Relaxed structures: Ba5SrMg4

In Ba5SrMg4, one Mg atom in 16 (site 1 of 2) was replaced by Li or Sn. All runs used one cell of 40 atoms, in which the atoms and the lattice relaxed.

Ba5SrMg4 (P4/mmm), relaxed in HSEsol:
{"group": "P4/mmm", "cell": {"a": 4.337, "c": 23.62}, "sites": [["Ba", "1a", 0, 0, 0], ["Ba", "2g", 0, 0, 0.1832], ["Ba", "2g", 0, 0, 0.3634], ["Mg", "2h", 0.5, 0.5, 0.0909], ["Mg", "2h", 0.5, 0.5, 0.2742], ["Sr", "1d", 0.5, 0.5, 0.5]]}

Li substituting for Mg (site 1 of 2) in Ba5SrMg4 (P4/mmm), 1 in 16, relaxed in r2SCAN:
{"group": "I4mm", "cell": {"a": 8.791, "c": 47.811}, "sites": [["Ba", "8c", 0.248, 0.248, 0.842], ["Ba", "8c", 0.2481, 0.2481, 0.7496], ["Ba", "8c", 0.2497, 0.2497, 0.6584], ["Ba", "8c", 0.2499, 0.2499, 0.9315], ["Ba", "8c", 0.25, 0.25, 0.5685], ["Li", "2a", 0, 0, 0.2956], ["Mg", "2a", 0, 0, 0.1132], ["Mg", "2a", 0, 0, 0.2039], ["Mg", "2a", 0, 0, 0.3873], ["Mg", "2a", 0, 0, 0.6129], ["Mg", "2a", 0, 0, 0.7043], ["Mg", "2a", 0, 0, 0.7954], ["Mg", "2a", 0, 0, 0.8873], ["Mg", "4b", 0, 0.5, 0.113], ["Mg", "4b", 0, 0.5, 0.2044], ["Mg", "4b", 0, 0.5, 0.2957], ["Mg", "4b", 0, 0.5, 0.3871], ["Sr", "2a", 0, 0, 0.5], ["Sr", "2a", 0, 0, 0.9999], ["Sr", "4b", 0, 0.5, 0.5]]}

Li substituting for Mg (site 1 of 2) in Ba5SrMg4 (P4/mmm), 1 in 16, relaxed in PBEsol:
{"group": "I4mm", "cell": {"a": 8.586, "c": 46.417}, "sites": [["Ba", "8c", 0.2486, 0.2486, 0.8426], ["Ba", "8c", 0.2487, 0.2487, 0.7498], ["Ba", "8c", 0.2498, 0.2498, 0.6577], ["Ba", "8c", 0.2499, 0.2499, 0.9334], ["Ba", "8c", 0.25, 0.25, 0.0665], ["Li", "2a", 0, 0, 0.2959], ["Mg", "2a", 0, 0, 0.1116], ["Mg", "2a", 0, 0, 0.2037], ["Mg", "2a", 0, 0, 0.3888], ["Mg", "2a", 0, 0, 0.6115], ["Mg", "2a", 0, 0, 0.704], ["Mg", "2a", 0, 0, 0.7959], ["Mg", "2a", 0, 0, 0.8887], ["Mg", "4b", 0, 0.5, 0.1115], ["Mg", "4b", 0, 0.5, 0.204], ["Mg", "4b", 0, 0.5, 0.2961], ["Mg", "4b", 0, 0.5, 0.3885], ["Sr", "2a", 0, 0, 0.5], ["Sr", "2a", 0, 0, 0.9999], ["Sr", "4b", 0, 0.5, 0.4999]]}

Li substituting for Mg (site 1 of 2) in Ba5SrMg4 (P4/mmm), 1 in 16, relaxed in HSE06:
{"group": "I4mm", "cell": {"a": 8.807, "c": 47.879}, "sites": [["Ba", "8c", 0.2479, 0.2479, 0.842], ["Ba", "8c", 0.2482, 0.2482, 0.7496], ["Ba", "8c", 0.2497, 0.2497, 0.6584], ["Ba", "8c", 0.2498, 0.2498, 0.9315], ["Ba", "8c", 0.2499, 0.2499, 0.5684], ["Li", "2a", 0, 0, 0.2956], ["Mg", "2a", 0, 0, 0.1131], ["Mg", "2a", 0, 0, 0.2039], ["Mg", "2a", 0, 0, 0.3874], ["Mg", "2a", 0, 0, 0.6128], ["Mg", "2a", 0, 0, 0.7045], ["Mg", "2a", 0, 0, 0.7952], ["Mg", "2a", 0, 0, 0.8873], ["Mg", "4b", 0, 0.5, 0.113], ["Mg", "4b", 0, 0.5, 0.2044], ["Mg", "4b", 0, 0.5, 0.2956], ["Mg", "4b", 0, 0.5, 0.3871], ["Sr", "2a", 0, 0, 0.4999], ["Sr", "2a", 0, 0, 0.9999], ["Sr", "4b", 0, 0.5, 0.4999]]}

Li substituting for Mg (site 1 of 2) in Ba5SrMg4 (P4/mmm), 1 in 16, relaxed in HSEsol:
{"group": "I4mm", "cell": {"a": 8.687, "c": 47.189}, "sites": [["Ba", "8c", 0.2481, 0.2481, 0.8422], ["Ba", "8c", 0.2482, 0.2482, 0.7496], ["Ba", "8c", 0.2497, 0.2497, 0.6582], ["Ba", "8c", 0.2498, 0.2498, 0.9319], ["Ba", "8c", 0.25, 0.25, 0.568], ["Li", "2a", 0, 0, 0.2957], ["Mg", "2a", 0, 0, 0.1129], ["Mg", "2a", 0, 0, 0.2039], ["Mg", "2a", 0, 0, 0.3876], ["Mg", "2a", 0, 0, 0.6126], ["Mg", "2a", 0, 0, 0.7044], ["Mg", "2a", 0, 0, 0.7954], ["Mg", "2a", 0, 0, 0.8875], ["Mg", "4b", 0, 0.5, 0.1127], ["Mg", "4b", 0, 0.5, 0.2044], ["Mg", "4b", 0, 0.5, 0.2957], ["Mg", "4b", 0, 0.5, 0.3873], ["Sr", "2a", 0, 0, 0.4999], ["Sr", "2a", 0, 0, 0.9999], ["Sr", "4b", 0, 0.5, 0.4999]]}

Sn substituting for Mg (site 1 of 2) in Ba5SrMg4 (P4/mmm), 1 in 16, relaxed in r2SCAN (doubtful):
{"group": "I4mm", "cell": {"a": 8.762, "c": 47.689}, "sites": [["Ba", "8c", 0.2437, 0.2437, 0.3404], ["Ba", "8c", 0.2442, 0.2442, 0.2512], ["Ba", "8c", 0.2484, 0.2484, 0.9308], ["Ba", "8c", 0.2495, 0.2495, 0.659], ["Ba", "8c", 0.2495, 0.2495, 0.5687], ["Mg", "2a", 0, 0, 0.1132], ["Mg", "2a", 0, 0, 0.2034], ["Mg", "2a", 0, 0, 0.3885], ["Mg", "2a", 0, 0, 0.6134], ["Mg", "2a", 0, 0, 0.7061], ["Mg", "2a", 0, 0, 0.7956], ["Mg", "2a", 0, 0, 0.8848], ["Mg", "4b", 0, 0.5, 0.1135], ["Mg", "4b", 0, 0.5, 0.2054], ["Mg", "4b", 0, 0.5, 0.2954], ["Mg", "4b", 0, 0.5, 0.3862], ["Sn", "2a", 0, 0, 0.2952], ["Sr", "2a", 0, 0, 0.0003], ["Sr", "2a", 0, 0, 0.4992], ["Sr", "4b", 0, 0.5, 0.4996]]}

Sn substituting for Mg (site 1 of 2) in Ba5SrMg4 (P4/mmm), 1 in 16, relaxed in PBEsol:
{"group": "I4mm", "cell": {"a": 8.557, "c": 46.339}, "sites": [["Ba", "8c", 0.2439, 0.2439, 0.2512], ["Ba", "8c", 0.2445, 0.2445, 0.3413], ["Ba", "8c", 0.2487, 0.2487, 0.9328], ["Ba", "8c", 0.2492, 0.2492, 0.6582], ["Ba", "8c", 0.2497, 0.2497, 0.5666], ["Mg", "2a", 0, 0, 0.1119], ["Mg", "2a", 0, 0, 0.2031], ["Mg", "2a", 0, 0, 0.3894], ["Mg", "2a", 0, 0, 0.6116], ["Mg", "2a", 0, 0, 0.7058], ["Mg", "2a", 0, 0, 0.7957], ["Mg", "2a", 0, 0, 0.8867], ["Mg", "4b", 0, 0.5, 0.112], ["Mg", "4b", 0, 0.5, 0.2049], ["Mg", "4b", 0, 0.5, 0.296], ["Mg", "4b", 0, 0.5, 0.3877], ["Sn", "2a", 0, 0, 0.296], ["Sr", "2a", 0, 0, 0.4993], ["Sr", "2a", 0, 0, 0], ["Sr", "4b", 0, 0.5, 0.4996]]}

Sn substituting for Mg (site 1 of 2) in Ba5SrMg4 (P4/mmm), 1 in 16, relaxed in HSE06:
{"group": "I4mm", "cell": {"a": 8.779, "c": 47.726}, "sites": [["Ba", "8c", 0.2439, 0.2439, 0.2513], ["Ba", "8c", 0.2443, 0.2443, 0.3404], ["Ba", "8c", 0.2489, 0.2489, 0.9307], ["Ba", "8c", 0.2494, 0.2494, 0.659], ["Ba", "8c", 0.2496, 0.2496, 0.5687], ["Mg", "2a", 0, 0, 0.1131], ["Mg", "2a", 0, 0, 0.2035], ["Mg", "2a", 0, 0, 0.388], ["Mg", "2a", 0, 0, 0.6134], ["Mg", "2a", 0, 0, 0.7063], ["Mg", "2a", 0, 0, 0.7952], ["Mg", "2a", 0, 0, 0.885], ["Mg", "4b", 0, 0.5, 0.1134], ["Mg", "4b", 0, 0.5, 0.2055], ["Mg", "4b", 0, 0.5, 0.2954], ["Mg", "4b", 0, 0.5, 0.3862], ["Sn", "2a", 0, 0, 0.2954], ["Sr", "2a", 0, 0, 0.0001], ["Sr", "2a", 0, 0, 0.4992], ["Sr", "4b", 0, 0.5, 0.4996]]}

Sn substituting for Mg (site 1 of 2) in Ba5SrMg4 (P4/mmm), 1 in 16, relaxed in HSEsol:
{"group": "I4mm", "cell": {"a": 8.656, "c": 47.07}, "sites": [["Ba", "8c", 0.2429, 0.2429, 0.2513], ["Ba", "8c", 0.2447, 0.2447, 0.3406], ["Ba", "8c", 0.2486, 0.2486, 0.6588], ["Ba", "8c", 0.249, 0.249, 0.9311], ["Ba", "8c", 0.2498, 0.2498, 0.5684], ["Mg", "2a", 0, 0, 0.1132], ["Mg", "2a", 0, 0, 0.2031], ["Mg", "2a", 0, 0, 0.388], ["Mg", "2a", 0, 0, 0.6129], ["Mg", "2a", 0, 0, 0.7068], ["Mg", "2a", 0, 0, 0.7947], ["Mg", "2a", 0, 0, 0.8855], ["Mg", "4b", 0, 0.5, 0.1133], ["Mg", "4b", 0, 0.5, 0.2055], ["Mg", "4b", 0, 0.5, 0.2954], ["Mg", "4b", 0, 0.5, 0.3864], ["Sn", "2a", 0, 0, 0.2957], ["Sr", "2a", 0, 0, 0], ["Sr", "2a", 0, 0, 0.4993], ["Sr", "4b", 0, 0.5, 0.4996]]}
